Relaxed structures from a DFT study of interstitial Ag in Si2ON2 (Cmc21)

They can include metastable forms and reference structures, such as a clean host or a free molecule. Learned potentials proposed many of the starting structures, and made any amorphous part.

A periodic cell (AgN32O16Si32, charge -1), relaxed in HSE06:
81
Lattice="8.8846 -5.5009 0 -8.8846 -5.5009 0 0 -5.5009 -9.712" pbc="T T T"
Si -1.59 -10.195 -9.709
Si 1.581 -10.194 -9.709
O -0.005 -15.472 -9.591
O -4.459 -12.642 -9.513
O 4.452 -12.643 -9.514
O -0.005 -9.91 -9.479
N -2.484 -14.433 -8.982
N 2.473 -14.432 -8.983
N -6.92 -11.689 -8.964
N 6.911 -11.691 -8.965
N -2.475 -8.923 -8.967
N 2.465 -8.921 -8.968
N -2.046 -11.633 -8.928
N 2.038 -11.631 -8.928
Ag -0.004 -13.522 -8.444
Si -6.035 -9.056 -7.29
Si -2.873 -9.109 -7.299
Si 2.864 -9.108 -7.3
Si 6.026 -9.058 -7.29
Si -1.589 -6.34 -7.294
Si 1.579 -6.34 -7.293
Si -1.36 -11.903 -7.224
Si 1.351 -11.902 -7.224
O -4.463 -9.389 -7.098
O 4.452 -9.389 -7.096
O -0.005 -6.644 -7.082
N -1.959 -10.329 -6.557
N 1.949 -10.328 -6.559
N -2.498 -13.068 -6.527
N 2.49 -13.066 -6.526
N -6.938 -10.328 -6.545
N 6.929 -10.33 -6.543
N -2.506 -7.581 -6.543
N 2.497 -7.58 -6.543
O -0.006 -11.772 -6.183
Si -1.531 -10.184 -4.904
Si 1.522 -10.184 -4.904
Si -6.021 -7.413 -4.873
Si -2.874 -7.44 -4.87
Si 2.865 -7.438 -4.87
Si 6.012 -7.414 -4.874
Si -1.581 -4.673 -4.871
Si 1.571 -4.673 -4.872
O -4.443 -7.114 -4.611
O 4.435 -7.114 -4.611
O -0.004 -4.368 -4.634
O -0.004 -9.734 -4.521
N -1.973 -11.668 -4.106
N 1.964 -11.666 -4.105
N -6.403 -8.928 -4.112
N -2.501 -8.947 -4.126
N 2.491 -8.945 -4.128
N 6.393 -8.929 -4.111
N -1.955 -6.185 -4.116
N 1.946 -6.183 -4.116
Si -2.886 -9.074 -2.463
Si 2.876 -9.071 -2.464
Si -7.31 -6.326 -2.458
Si 7.302 -6.326 -2.459
Si -1.579 -6.331 -2.443
Si 1.57 -6.33 -2.443
Si -2.859 -3.582 -2.444
Si 2.849 -3.581 -2.445
O -0.004 -12.107 -2.203
O -4.46 -9.381 -2.205
O 4.449 -9.38 -2.205
O -0.004 -6.655 -2.206
N -2 -10.336 -1.695
N 1.99 -10.334 -1.696
N -6.42 -7.58 -1.686
N -2.495 -7.576 -1.684
N 2.487 -7.574 -1.683
N 6.412 -7.581 -1.687
N -1.946 -4.824 -1.685
N 1.936 -4.823 -1.686
Si -2.874 -7.392 -0.006
Si 2.866 -7.391 -0.004
Si -7.267 -4.712 -0.042
Si 7.258 -4.712 -0.041
Si -2.863 -1.945 -0.021
Si 2.855 -1.942 -0.02

A periodic cell (AgN32O16Si32, charge -2, net moment 1 μB), relaxed in HSE06:
81
Lattice="8.8846 -5.5009 0 -8.8846 -5.5009 0 0 -5.5009 -9.712" pbc="T T T"
Si -2.836 -12.902 -9.705
Si 2.822 -12.899 -9.703
Si -1.574 -10.208 -9.706
Si 1.558 -10.209 -9.707
O -0.007 -15.525 -9.632
O -0.008 -9.788 -9.581
O -4.435 -12.644 -9.508
O 4.421 -12.642 -9.507
N -2.499 -14.455 -8.977
N 2.484 -14.454 -8.978
N -6.905 -11.705 -8.958
N -1.941 -11.68 -8.951
N 6.891 -11.703 -8.959
N -2.505 -8.952 -8.963
N 2.488 -8.952 -8.963
N 1.925 -11.679 -8.949
Ag -0.008 -13.933 -7.927
Si -2.863 -9.123 -7.284
Si 2.847 -9.123 -7.284
Si -6.037 -9.026 -7.279
Si 6.022 -9.026 -7.278
Si -1.6 -6.338 -7.291
Si 1.585 -6.338 -7.291
Si -1.185 -11.857 -7.212
Si 1.169 -11.857 -7.211
O -4.461 -9.368 -7.062
O 4.445 -9.368 -7.063
O -0.008 -6.616 -7.089
N -2.469 -13.03 -6.544
N 2.453 -13.031 -6.543
N -6.922 -10.33 -6.537
N -1.913 -10.311 -6.547
N 1.899 -10.312 -6.547
N 6.906 -10.33 -6.536
N -2.499 -7.584 -6.542
N 2.483 -7.584 -6.54
O -0.011 -11.852 -5.869
Si -1.502 -10.214 -4.894
Si 1.49 -10.213 -4.893
Si -2.877 -7.459 -4.871
Si 2.862 -7.457 -4.869
Si -6.039 -7.408 -4.894
Si 6.024 -7.408 -4.895
Si -1.591 -4.68 -4.867
Si 1.575 -4.681 -4.867
O -4.45 -7.145 -4.631
O 4.435 -7.144 -4.63
O -0.008 -4.406 -4.634
O -0.006 -9.711 -4.445
N -2.022 -11.659 -4.075
N 2.007 -11.659 -4.074
N -2.493 -8.958 -4.126
N 2.48 -8.957 -4.127
N -6.419 -8.923 -4.111
N 6.404 -8.923 -4.11
N -1.976 -6.19 -4.114
N 1.96 -6.189 -4.112
Si -2.883 -9.084 -2.468
Si 2.868 -9.083 -2.467
Si -7.304 -6.336 -2.446
Si -1.588 -6.339 -2.442
Si 1.573 -6.34 -2.44
Si 7.29 -6.336 -2.448
Si -2.861 -3.587 -2.445
Si 2.846 -3.587 -2.446
O -0.007 -12.114 -2.216
O -4.461 -9.382 -2.221
O 4.445 -9.381 -2.22
O -0.008 -6.646 -2.228
N -2.015 -10.349 -1.685
N 2.001 -10.348 -1.685
N -6.42 -7.594 -1.669
N -2.489 -7.592 -1.684
N 2.474 -7.593 -1.681
N 6.404 -7.593 -1.671
N -1.968 -4.838 -1.684
N 1.953 -4.838 -1.685
Si -7.266 -4.723 -0.035
Si 7.252 -4.722 -0.036
Si -2.892 -1.962 -0.006
Si 2.878 -1.963 -0.005

A periodic cell (AgN32O16Si32, charge -3), relaxed in HSE06:
81
Lattice="8.8846 -5.5009 0 -8.8846 -5.5009 0 0 -5.5009 -9.712" pbc="T T T"
Si -1.591 -10.291 -9.707
O -0.021 -9.875 -9.665
Si -2.823 -7.52 -9.699
O -0.02 -15.423 -9.541
O -4.437 -12.67 -9.519
O 4.483 -12.688 -9.517
N -2.506 -14.502 -8.965
N 2.458 -14.393 -8.981
N 6.953 -11.756 -8.951
N -6.898 -11.653 -8.965
N 2.071 -11.615 -8.98
N -1.913 -11.786 -8.945
N -2.47 -9.022 -8.933
N 2.402 -8.881 -8.947
Si 1.632 -11.68 -7.319
O 0.096 -11.24 -7.317
Si -2.854 -9.193 -7.26
Si -6.054 -9.056 -7.291
Si 5.989 -9.13 -7.266
Si 2.897 -9.038 -7.294
Si -1.576 -6.362 -7.256
Si 1.611 -6.278 -7.276
Si -1.374 -12.098 -7.247
O 4.419 -9.515 -7.246
O -4.468 -9.295 -7.1
O 0.029 -6.63 -7.08
N 2.457 -13.012 -6.56
N 6.024 -7.565 -6.559
N -2.095 -10.499 -6.501
N 6.815 -10.427 -6.487
N -6.888 -10.315 -6.522
N -2.418 -7.676 -6.525
N 2.536 -7.537 -6.528
Ag -0.141 -14.079 -6.41
N 2.152 -10.288 -6.439
Si -1.624 -10.27 -4.9
Si 1.57 -10.158 -4.858
Si -2.835 -7.464 -4.869
Si 5.915 -7.492 -4.872
Si -6.041 -7.43 -4.877
Si 2.808 -7.36 -4.832
Si -1.308 -4.636 -4.775
Si 1.169 -4.571 -4.791
O -0.031 -9.939 -4.68
O -4.439 -7.186 -4.67
O 4.371 -7.129 -4.445
N -1.999 -11.758 -4.097
N 1.987 -11.651 -4.09
N -2.482 -8.988 -4.106
N 6.369 -8.988 -4.113
N -6.508 -8.902 -4.127
N 2.397 -8.876 -4.081
N -1.906 -6.238 -4.124
N 1.827 -6.149 -4.147
O -0.065 -4.55 -3.559
Si 1.494 -6.283 -2.469
Si -2.872 -3.645 -2.453
Si 2.825 -3.57 -2.489
Si -2.882 -9.12 -2.449
Si 2.839 -9.03 -2.441
Si -1.56 -6.365 -2.45
Si 7.285 -6.393 -2.444
Si -7.309 -6.313 -2.439
O -4.476 -9.379 -2.27
O -0.003 -12.109 -2.213
O 4.409 -9.364 -2.22
O -0.016 -6.752 -2.063
N -2.02 -10.401 -1.67
N 1.951 -10.305 -1.68
N 6.444 -7.665 -1.654
N -6.407 -7.566 -1.682
N -2.486 -7.636 -1.687
N 2.481 -7.523 -1.697
N 1.995 -4.825 -1.68
N -2.083 -4.931 -1.638
Si -2.843 -7.483 -0.002
Si 2.89 -7.401 -0.037
Si -7.314 -4.66 -0.011
Si 1.567 -4.654 -0.039
Si 7.278 -4.738 -0.003
Si 2.862 -1.916 -0.015

A periodic cell (AgN32O16Si32, charge -5), relaxed in HSE06:
81
Lattice="8.8846 -5.5009 0 -8.8846 -5.5009 0 0 -5.5009 -9.712" pbc="T T T"
Si 2.774 -12.965 -9.684
Si 1.556 -10.238 -9.68
Si -2.895 -7.395 -9.696
Si 2.84 -7.427 -9.671
O -0.016 -9.782 -9.636
O -4.439 -12.653 -9.489
O 4.385 -12.646 -9.505
N -2.471 -14.468 -9.012
N 2.461 -14.496 -8.975
N -6.962 -11.697 -8.955
N -1.935 -11.687 -9.013
N 6.916 -11.679 -8.971
N 2.492 -8.975 -8.956
N -2.51 -8.943 -8.97
N 1.83 -11.743 -8.947
Ag 0.006 -14.251 -7.57
Si -1.193 -11.838 -7.372
Si -2.851 -9.121 -7.285
Si 2.855 -9.127 -7.277
Si -6.047 -9.048 -7.301
Si 6.069 -9.022 -7.331
Si -1.593 -6.323 -7.335
Si 1.578 -6.338 -7.312
Si 1.1 -11.885 -7.175
O -4.447 -9.367 -7.079
O 4.472 -9.297 -7.084
O -0.013 -6.594 -7.001
N -2.422 -13.009 -6.557
N 1.941 -10.341 -6.575
N 2.478 -13.061 -6.519
N -6.842 -10.378 -6.491
N 6.84 -10.358 -6.51
N -1.921 -10.332 -6.536
N -2.464 -7.596 -6.54
N 2.452 -7.604 -6.534
O 0.315 -11.754 -5.593
Si 1.347 -10.432 -4.955
Si -1.53 -10.217 -4.875
Si -2.861 -7.481 -4.877
Si 2.821 -7.547 -4.858
Si -6.028 -7.442 -4.868
Si 6.024 -7.415 -4.913
Si -1.592 -4.699 -4.87
Si 1.607 -4.726 -4.848
O 4.42 -7.219 -4.668
O -4.428 -7.197 -4.65
O 0.005 -4.466 -4.633
O -0.051 -9.684 -4.421
N -2.048 -11.668 -4.067
N -6.413 -8.962 -4.07
N -2.513 -8.972 -4.114
N 2.404 -9.026 -4.131
N 6.425 -8.923 -4.11
N -1.993 -6.198 -4.108
N 1.986 -6.228 -4.087
N 2.16 -11.67 -3.975
Si 2.78 -9.153 -2.468
Si -2.91 -3.569 -2.451
Si -2.838 -9.128 -2.43
Si 1.583 -6.368 -2.42
Si -7.276 -6.345 -2.393
Si -1.609 -6.335 -2.439
Si 7.301 -6.329 -2.423
Si 2.869 -3.608 -2.402
O 0.003 -12.199 -2.282
O 4.403 -9.394 -2.268
O -0.02 -6.542 -2.265
O -4.433 -9.416 -2.206
N -1.938 -10.356 -1.664
N -2.516 -7.586 -1.704
N 2.465 -7.625 -1.681
N 6.375 -7.587 -1.668
N 1.993 -4.876 -1.651
N -2.018 -4.829 -1.696
N 1.942 -10.379 -1.621
N -6.414 -7.63 -1.628
O 0.003 -8.901 -0.655
Si -1.168 -10.016 -0.052
Si 1.173 -10.035 -0.033
Si -2.846 -7.45 -0.007
Si -1.59 -4.682 -0.024

A periodic cell (AgN32O16Si32, charge -4, net moment 1 μB), relaxed in HSE06:
81
Lattice="8.8846 -5.5009 0 -8.8846 -5.5009 0 0 -5.5009 -9.712" pbc="T T T"
Si -1.38 -15.594 -9.669
Si 1.376 -15.597 -9.681
Si -2.887 -12.912 -9.689
Si 2.87 -12.914 -9.693
Si -1.58 -10.221 -9.691
Si 1.563 -10.223 -9.693
Si -2.833 -7.417 -9.709
Si 2.815 -7.419 -9.71
O -0.008 -9.809 -9.588
O -4.489 -12.585 -9.512
O 4.47 -12.582 -9.521
N -2.585 -14.454 -8.986
N 2.572 -14.457 -8.987
N -7.037 -11.694 -8.981
N -1.952 -11.697 -8.951
N 1.933 -11.701 -8.954
N 7.016 -11.696 -8.977
N -2.491 -8.943 -8.959
N 2.473 -8.944 -8.961
Ag -0.006 -14.306 -7.859
Si -2.83 -9.113 -7.276
Si 2.814 -9.114 -7.278
Si -6.014 -9.031 -7.292
Si 6 -9.028 -7.292
Si -1.558 -6.299 -7.3
Si 1.538 -6.299 -7.302
Si -1.142 -11.897 -7.233
Si 1.126 -11.907 -7.237
O -4.429 -9.338 -7.035
O 4.413 -9.331 -7.037
O -0.01 -6.639 -6.913
N -2.437 -13.051 -6.536
N 2.43 -13.052 -6.538
N -6.824 -10.357 -6.5
N 6.805 -10.356 -6.497
N -1.901 -10.326 -6.541
N 1.886 -10.331 -6.546
N -2.47 -7.574 -6.543
N 2.45 -7.574 -6.546
O -0.005 -11.931 -5.848
Si -1.516 -10.219 -4.883
Si 1.497 -10.226 -4.89
Si -2.877 -7.472 -4.873
Si 2.862 -7.475 -4.878
Si -6.063 -7.419 -4.891
Si 6.051 -7.417 -4.89
Si -1.606 -4.705 -4.865
Si 1.592 -4.708 -4.866
O -4.46 -7.18 -4.657
O 4.446 -7.181 -4.664
O -0.007 -4.469 -4.678
O -0.007 -9.732 -4.462
N -2.038 -11.653 -4.054
N 2.022 -11.658 -4.058
N -2.489 -8.961 -4.102
N 2.475 -8.965 -4.108
N -6.465 -8.923 -4.095
N 6.454 -8.919 -4.093
N -2.003 -6.198 -4.089
N 1.988 -6.202 -4.091
Si -2.892 -9.116 -2.424
Si 2.879 -9.117 -2.431
Si -1.6 -6.361 -2.423
Si 1.583 -6.363 -2.425
Si -7.288 -6.289 -2.409
Si 7.275 -6.285 -2.405
Si -2.823 -3.577 -2.433
Si 2.81 -3.581 -2.434
O -4.496 -9.343 -2.257
O 4.482 -9.337 -2.26
O -0.007 -12.044 -2.236
O -0.009 -6.642 -2.247
N -6.479 -7.613 -1.656
N -2.515 -7.596 -1.669
N 2.495 -7.6 -1.672
N 6.465 -7.61 -1.654
N -1.968 -4.853 -1.671
N 1.952 -4.856 -1.674
N -2.143 -10.393 -1.598
N 2.136 -10.397 -1.605
O -0.002 -9.58 -0.785

A periodic cell (AgN32O16Si32, charge +1), relaxed in DD-RSH-CAM:
81
Lattice="8.8846 -5.5009 0 -8.8846 -5.5009 0 0 -5.5009 -9.712" pbc="T T T"
Ag 0.002 -13.046 -9.644
O 0.003 -15.402 -9.52
O -4.459 -12.658 -9.503
O 4.464 -12.659 -9.501
O 0.003 -9.938 -9.514
N -2.449 -14.424 -8.95
N -1.946 -11.7 -8.955
N 1.951 -11.7 -8.954
N 2.454 -14.423 -8.95
N -6.911 -11.685 -8.939
N 6.915 -11.686 -8.94
N -2.463 -8.932 -8.943
N 2.468 -8.931 -8.944
Si -1.588 -11.809 -7.257
Si 1.592 -11.808 -7.257
Si -6.02 -9.071 -7.279
Si -2.869 -9.065 -7.279
Si 2.875 -9.064 -7.28
Si 6.025 -9.072 -7.279
Si -1.572 -6.323 -7.275
Si 1.576 -6.323 -7.274
O 0.002 -12.073 -7.089
O -4.445 -9.329 -7.09
O 4.45 -9.329 -7.09
O 0.002 -6.584 -7.072
N -2.457 -13.079 -6.516
N 2.462 -13.078 -6.516
N -6.909 -10.324 -6.521
N -1.987 -10.323 -6.511
N 1.992 -10.322 -6.513
N 6.914 -10.325 -6.52
N -2.464 -7.577 -6.517
N 2.47 -7.577 -6.517
Si 1.579 -10.176 -4.851
Si -6.018 -7.43 -4.851
Si -2.869 -7.43 -4.857
Si 2.874 -7.43 -4.857
Si 6.023 -7.431 -4.85
Si -1.573 -4.678 -4.857
Si 1.579 -4.677 -4.858
Si -1.575 -10.176 -4.849
O 0.003 -9.919 -4.657
O -4.443 -7.172 -4.65
O 4.448 -7.173 -4.65
O 0.003 -4.428 -4.646
N -1.977 -11.672 -4.09
N 1.981 -11.671 -4.09
N -6.423 -8.922 -4.089
N -2.458 -8.918 -4.085
N 2.462 -8.918 -4.086
N 6.429 -8.923 -4.089
N -1.988 -6.169 -4.093
N 1.994 -6.168 -4.093
Si -2.866 -9.075 -2.432
Si 2.871 -9.074 -2.432
Si -7.308 -6.322 -2.432
Si -1.588 -6.311 -2.444
Si 1.594 -6.311 -2.444
Si 7.312 -6.322 -2.432
Si -2.863 -3.566 -2.431
Si 2.868 -3.565 -2.431
O 0.002 -12.07 -2.22
O -4.441 -9.319 -2.216
O 4.446 -9.321 -2.217
O 0.003 -6.592 -2.223
N -1.986 -10.332 -1.659
N 1.989 -10.331 -1.661
N -6.431 -7.582 -1.66
N -2.445 -7.582 -1.652
N 2.451 -7.581 -1.652
N 6.435 -7.582 -1.66
N -1.982 -4.831 -1.66
N 1.987 -4.83 -1.662
Si -2.902 -7.436 -0.003
Si 2.907 -7.436 -0.003
Si -7.286 -4.709 -0.004
Si -1.58 -4.669 -0.005
Si 1.586 -4.669 -0.005
Si 7.291 -4.71 -0.002
Si -2.847 -1.938 -0.002
Si 2.851 -1.937 -0.001

A periodic cell (AgN32O16Si32, net moment 1 μB), relaxed in DD-RSH-CAM:
81
Lattice="8.8846 -5.5009 0 -8.8846 -5.5009 0 0 -5.5009 -9.712" pbc="T T T"
Si -7.291 -10.207 -9.704
Si -1.579 -10.179 -9.702
Si 1.584 -10.18 -9.703
Si 7.296 -10.206 -9.702
Si -2.868 -7.44 -9.708
Si 2.873 -7.438 -9.707
O -4.439 -12.698 -9.518
O 4.444 -12.698 -9.517
O 0.003 -9.936 -9.479
O 0.002 -15.644 -9.417
N -2.47 -14.433 -8.944
N 2.475 -14.435 -8.946
N -6.849 -11.676 -8.929
N 6.853 -11.677 -8.931
N -2.039 -11.65 -8.913
N 2.043 -11.649 -8.911
N -2.456 -8.923 -8.938
N 2.46 -8.923 -8.94
Si -1.588 -11.798 -7.261
Si 1.593 -11.799 -7.259
Si -6.02 -9.067 -7.278
Si -2.867 -9.062 -7.276
Si 2.872 -9.061 -7.278
Si 6.026 -9.068 -7.277
Si -1.577 -6.321 -7.287
Si 1.582 -6.323 -7.285
O 0.002 -12.016 -7.071
O -4.444 -9.312 -7.071
O 4.448 -9.312 -7.071
O 0.002 -6.591 -7.101
N -2.434 -13.082 -6.509
N 2.439 -13.083 -6.507
N -6.907 -10.325 -6.525
N -1.995 -10.318 -6.497
N 2 -10.317 -6.498
N 6.913 -10.325 -6.522
N -2.46 -7.574 -6.511
N 2.465 -7.576 -6.509
Si -2.884 -7.427 -4.859
Si 2.889 -7.426 -4.857
Si -1.579 -4.684 -4.861
Si 1.584 -4.685 -4.863
Si -1.576 -10.165 -4.842
Si 1.58 -10.167 -4.844
Si -6.039 -7.43 -4.848
Si 6.044 -7.431 -4.849
O 0.003 -9.904 -4.651
O -4.462 -7.189 -4.663
O 4.467 -7.188 -4.663
O 0.003 -4.463 -4.661
N -1.972 -11.664 -4.084
N 1.976 -11.664 -4.082
N -6.45 -8.915 -4.084
N -2.464 -8.912 -4.08
N 2.469 -8.913 -4.083
N 6.454 -8.914 -4.082
N -2.046 -6.149 -4.095
N 2.05 -6.148 -4.093
Si -1.591 -6.309 -2.456
Si 1.596 -6.311 -2.454
Si -2.876 -9.067 -2.425
Si 2.881 -9.066 -2.427
O 0.003 -6.562 -2.447
Si -7.306 -6.316 -2.421
Si 7.311 -6.315 -2.423
Si -2.849 -3.567 -2.427
Si 2.853 -3.566 -2.428
O 0.002 -12.073 -2.217
O -4.454 -9.338 -2.228
O 4.458 -9.337 -2.228
N -1.981 -10.323 -1.654
N 1.987 -10.322 -1.657
N -6.427 -7.579 -1.654
N -2.495 -7.556 -1.681
N 2.501 -7.557 -1.679
N 6.432 -7.578 -1.656
N -1.961 -4.825 -1.655
N 1.967 -4.825 -1.656
Ag 0.002 -7.611 -0.035
Si -2.867 -7.435 -0.006
Si 2.872 -7.434 -0.004

A periodic cell (AgN32O16Si32, charge -1), relaxed in DD-RSH-CAM:
81
Lattice="8.8846 -5.5009 0 -8.8846 -5.5009 0 0 -5.5009 -9.712" pbc="T T T"
Si -2.876 -12.907 -9.711
Si -1.594 -10.204 -9.704
Si 1.585 -10.203 -9.704
O -0.005 -15.516 -9.607
O 4.453 -12.714 -9.55
O -4.462 -12.714 -9.549
O -0.004 -9.98 -9.512
N -2.455 -14.433 -8.968
N 2.446 -14.431 -8.968
N -6.888 -11.682 -8.951
N -2.435 -8.913 -8.951
N 2.427 -8.913 -8.951
N 6.88 -11.682 -8.95
N -2.076 -11.63 -8.922
N 2.068 -11.63 -8.923
Ag -0.004 -13.539 -8.458
Si -6.029 -9.051 -7.287
Si -2.862 -9.101 -7.294
Si 2.852 -9.101 -7.293
Si 6.019 -9.05 -7.287
Si -1.592 -6.329 -7.288
Si 1.583 -6.328 -7.289
Si -1.374 -11.898 -7.232
Si 1.364 -11.898 -7.234
O -4.453 -9.323 -7.132
O 4.443 -9.322 -7.13
O -0.004 -6.573 -7.118
N -2.469 -13.079 -6.512
N 2.46 -13.078 -6.513
N -6.899 -10.333 -6.53
N -1.987 -10.338 -6.54
N 1.977 -10.339 -6.54
N 6.889 -10.333 -6.531
N -2.468 -7.587 -6.527
N 2.458 -7.586 -6.528
O -0.005 -11.738 -6.257
Si -1.538 -10.187 -4.896
Si 1.529 -10.186 -4.895
Si -6.027 -7.425 -4.87
Si -2.873 -7.446 -4.866
Si 2.864 -7.447 -4.867
Si 6.019 -7.425 -4.87
Si -1.585 -4.683 -4.87
Si 1.576 -4.683 -4.869
O -0.005 -4.439 -4.673
O -4.447 -7.179 -4.646
O 4.438 -7.179 -4.646
O -0.005 -9.783 -4.544
N -1.991 -11.666 -4.1
N 1.982 -11.666 -4.101
N -6.44 -8.922 -4.096
N -2.472 -8.936 -4.107
N 2.463 -8.935 -4.107
N 6.431 -8.923 -4.096
N -1.993 -6.175 -4.101
N 1.985 -6.175 -4.102
Si -2.881 -9.062 -2.454
Si 2.871 -9.062 -2.453
Si -7.31 -6.314 -2.457
Si 7.3 -6.315 -2.456
Si -1.584 -6.319 -2.44
Si 1.574 -6.318 -2.44
Si -2.855 -3.569 -2.439
Si 2.845 -3.569 -2.439
O -0.005 -12.042 -2.238
O -4.459 -9.311 -2.24
O 4.45 -9.311 -2.24
O -0.005 -6.583 -2.244
N -2.027 -10.339 -1.681
N 2.017 -10.339 -1.681
N -6.456 -7.582 -1.674
N -2.459 -7.579 -1.667
N 2.45 -7.578 -1.668
N 6.447 -7.583 -1.674
N -1.983 -4.829 -1.67
N 1.973 -4.829 -1.671
Si 2.867 -7.405 -0.001
Si -7.271 -4.718 -0.035
Si 7.262 -4.719 -0.036
Si -2.857 -1.951 -0.016
Si 2.848 -1.951 -0.016

A periodic cell (AgN32O16Si32, charge -2, net moment 1 μB), relaxed in DD-RSH-CAM:
81
Lattice="8.8846 -5.5009 0 -8.8846 -5.5009 0 0 -5.5009 -9.712" pbc="T T T"
Si -2.839 -12.911 -9.7
Si 2.824 -12.911 -9.699
Si -1.578 -10.22 -9.705
Si 1.564 -10.22 -9.706
O -0.007 -15.564 -9.627
O -0.007 -9.863 -9.634
O -4.439 -12.709 -9.541
O 4.424 -12.709 -9.54
N -2.473 -14.454 -8.965
N 2.457 -14.453 -8.966
N -6.88 -11.699 -8.948
N -1.979 -11.674 -8.94
N 1.964 -11.673 -8.94
N 6.865 -11.699 -8.948
N -2.461 -8.942 -8.949
N 2.446 -8.942 -8.949
Ag -0.007 -13.896 -8.008
Si -2.848 -9.114 -7.281
Si 2.833 -9.114 -7.281
Si -6.026 -9.024 -7.276
Si 6.011 -9.024 -7.276
Si -1.602 -6.328 -7.288
Si 1.587 -6.328 -7.287
Si -1.187 -11.851 -7.206
Si 1.172 -11.851 -7.206
O -4.447 -9.318 -7.095
O 4.431 -9.317 -7.095
O -0.008 -6.55 -7.12
N 2.432 -13.05 -6.529
N -2.448 -13.05 -6.529
N -6.889 -10.334 -6.526
N -1.931 -10.317 -6.526
N 1.916 -10.318 -6.526
N 6.873 -10.334 -6.526
N -2.464 -7.588 -6.526
N 2.449 -7.588 -6.525
O -0.01 -11.868 -5.91
Si -1.518 -10.213 -4.879
Si 1.505 -10.212 -4.878
Si -2.881 -7.462 -4.866
Si 2.866 -7.461 -4.866
Si -6.047 -7.418 -4.891
Si 6.032 -7.418 -4.891
Si -1.594 -4.69 -4.866
Si 1.579 -4.69 -4.866
O -4.456 -7.196 -4.663
O 4.441 -7.195 -4.663
O -0.007 -4.471 -4.677
O -0.007 -9.763 -4.471
N -2.035 -11.659 -4.067
N 2.02 -11.659 -4.067
N -6.452 -8.92 -4.097
N -2.476 -8.947 -4.108
N 2.462 -8.946 -4.108
N 6.438 -8.92 -4.096
N -2.01 -6.183 -4.1
N 1.995 -6.183 -4.099
Si -2.879 -9.072 -2.456
Si 2.865 -9.072 -2.456
Si -7.307 -6.327 -2.443
Si -1.592 -6.326 -2.438
Si 1.577 -6.325 -2.437
Si 7.292 -6.327 -2.443
Si -2.86 -3.575 -2.441
Si 2.846 -3.575 -2.442
O -0.007 -6.573 -2.264
O -0.008 -12.061 -2.235
O -4.459 -9.317 -2.247
O 4.444 -9.317 -2.246
N -2.033 -10.349 -1.674
N 2.017 -10.349 -1.674
N -6.45 -7.594 -1.659
N -2.452 -7.596 -1.669
N 2.437 -7.596 -1.668
N 6.435 -7.594 -1.659
N -2.009 -4.843 -1.673
N 1.994 -4.842 -1.673
Si -7.268 -4.73 -0.03
Si 7.253 -4.73 -0.03
Si -2.885 -1.971 -0.002
Si 2.87 -1.971 -0.002

A periodic cell (AgN32O16Si32, charge -3), relaxed in DD-RSH-CAM:
81
Lattice="8.8846 -5.5009 0 -8.8846 -5.5009 0 0 -5.5009 -9.712" pbc="T T T"
Si -2.855 -12.986 -9.708
Si -1.585 -10.289 -9.71
Si 7.277 -10.235 -9.709
O -0.011 -9.942 -9.696
Si -2.819 -7.518 -9.697
O -0.018 -15.474 -9.56
O -4.452 -12.731 -9.545
O 4.484 -12.748 -9.547
N -2.481 -14.489 -8.951
N 2.443 -14.403 -8.97
N -6.885 -11.66 -8.956
N 2.106 -11.623 -8.977
N -1.949 -11.77 -8.947
N 6.917 -11.739 -8.939
N -2.425 -9.004 -8.928
N 2.371 -8.89 -8.936
O 0.12 -11.26 -7.374
Si -1.358 -12.067 -7.261
Si 1.645 -11.683 -7.324
O 4.404 -9.451 -7.264
Si -2.835 -9.174 -7.263
Si -6.032 -9.063 -7.289
Si 5.972 -9.112 -7.261
Si 2.874 -9.04 -7.289
Si -1.588 -6.337 -7.252
Si 1.606 -6.272 -7.273
O -4.444 -9.261 -7.132
O 0.017 -6.552 -7.106
N 2.442 -13.028 -6.553
N -2.071 -10.471 -6.496
N 6.791 -10.41 -6.478
N -6.847 -10.326 -6.517
N -2.399 -7.663 -6.514
N 2.479 -7.556 -6.516
N 6.049 -7.568 -6.541
Ag -0.131 -14.073 -6.399
N 2.161 -10.303 -6.43
Si -1.617 -10.271 -4.89
Si 1.576 -10.178 -4.851
Si -2.835 -7.465 -4.866
Si 5.901 -7.489 -4.868
Si -6.034 -7.443 -4.877
Si 2.791 -7.38 -4.83
Si -1.327 -4.635 -4.766
Si 1.181 -4.581 -4.784
O -0.021 -10.005 -4.687
O -4.437 -7.233 -4.691
O 4.351 -7.176 -4.476
N -2.041 -11.74 -4.084
N 2.016 -11.659 -4.08
N -2.451 -8.976 -4.094
N 6.389 -8.966 -4.097
N -6.515 -8.902 -4.113
N 2.375 -8.886 -4.067
N -1.935 -6.226 -4.109
N 1.84 -6.156 -4.131
O -0.069 -4.565 -3.603
Si 1.5 -6.29 -2.458
Si 2.825 -3.57 -2.482
Si -2.884 -9.104 -2.445
Si 2.843 -9.037 -2.435
Si -1.567 -6.353 -2.441
Si 7.279 -6.371 -2.442
Si -7.312 -6.313 -2.437
Si -2.871 -3.626 -2.446
O -0.009 -12.054 -2.254
O -4.475 -9.327 -2.291
O 4.416 -9.319 -2.239
O -0.02 -6.71 -2.088
N -2.04 -10.39 -1.658
N 1.98 -10.319 -1.667
N -6.448 -7.58 -1.669
N -2.475 -7.63 -1.675
N 2.458 -7.542 -1.684
N 2.017 -4.837 -1.676
N 6.466 -7.653 -1.645
N -2.091 -4.918 -1.637
Si 2.896 -7.422 -0.033
Si -7.312 -4.675 -0.007
Si 1.57 -4.676 -0.038
Si 2.849 -1.935 -0.009
